Relaxed structures: SiO2

Films of SiO2 with (110) faces were cut to different thicknesses. Each has the bulk's composition, and bare surfaces. The in-plane lattice was held at the bulk's, and all atoms relaxed.

The (110) surface of SiO2 (P42/mnm), 5.9 Å film, relaxed in r2SCAN (VASP):
12
Lattice="2.6729 0 0 0 5.9163 0 0 0 18.2684" pbc="T T F"
O 0 0 6.391
Si 1.336 0 7.366
O 1.336 1.857 7.553
O 1.336 4.059 7.553
Si 0 2.958 7.894
O 0 0 8.713
O 0 2.958 9.556
Si 0 0 10.375
O 1.336 1.101 10.716
O 1.336 4.816 10.716
Si 1.336 2.958 10.903
O 0 2.958 11.877

The (110) surface of SiO2 (P42/mnm), 8.9 Å film, relaxed in r2SCAN (VASP):
18
Lattice="2.6729 0 0 0 5.9163 0 0 0 21.234" pbc="T T F"
O 0 0 6.499
Si 1.336 0 7.496
O 1.336 1.868 7.531
O 1.336 4.049 7.531
Si 0 2.958 7.78
O 0 0 8.813
O 0 2.958 9.474
Si 0 0 10.617
O 1.336 1.18 10.617
Si 1.336 2.958 10.617
O 1.336 4.737 10.617
O 0 2.958 11.76
O 0 0 12.421
Si 0 2.958 13.453
Si 1.336 0 13.738
O 1.336 1.868 13.703
O 1.336 4.049 13.703
O 0 0 14.735

The (110) surface of SiO2 (P42/mnm), 11.9 Å film, relaxed in r2SCAN (VASP):
24
Lattice="2.6729 0 0 0 5.9163 0 0 0 24.1996" pbc="T T F"
O 0 0 6.447
Si 1.336 0 7.438
O 1.336 1.865 7.54
O 1.336 4.051 7.54
Si 0 2.958 7.822
O 0 0 8.758
O 0 2.958 9.508
Si 0 0 10.502
O 1.336 1.157 10.599
O 1.336 4.759 10.599
Si 1.336 2.958 10.702
O 0 2.958 11.808
O 0 0 12.392
Si 1.336 0 13.497
O 1.336 1.801 13.601
O 1.336 4.116 13.601
Si 0 2.958 13.698
O 0 0 14.691
O 0 2.958 15.441
Si 0 0 16.378
O 1.336 1.093 16.66
O 1.336 4.823 16.66
Si 1.336 2.958 16.762
O 0 2.958 17.753

The (110) surface of SiO2 (P42/mnm), 14.8 Å film, relaxed in r2SCAN (VASP):
30
Lattice="2.6729 0 0 0 5.9163 0 0 0 27.1652" pbc="T T F"
O 0 0 6.472
Si 1.336 0 7.465
O 1.336 1.866 7.54
O 1.336 4.05 7.54
Si 0 2.958 7.808
O 0 0 8.785
O 0 2.958 9.496
Si 0 0 10.55
O 1.336 1.163 10.613
O 1.336 4.754 10.613
Si 1.336 2.958 10.672
O 0 2.958 11.782
O 0 0 12.425
Si 1.336 0 13.583
O 1.336 1.816 13.583
Si 0 2.958 13.583
O 1.336 4.1 13.583
O 0 0 14.74
O 0 2.958 15.383
Si 1.336 2.958 16.493
Si 0 0 16.615
O 1.336 1.163 16.552
O 1.336 4.754 16.552
O 0 2.958 17.669
O 0 0 18.381
Si 0 2.958 19.357
O 1.336 1.866 19.626
O 1.336 4.05 19.626
Si 1.336 0 19.701
O 0 0 20.694
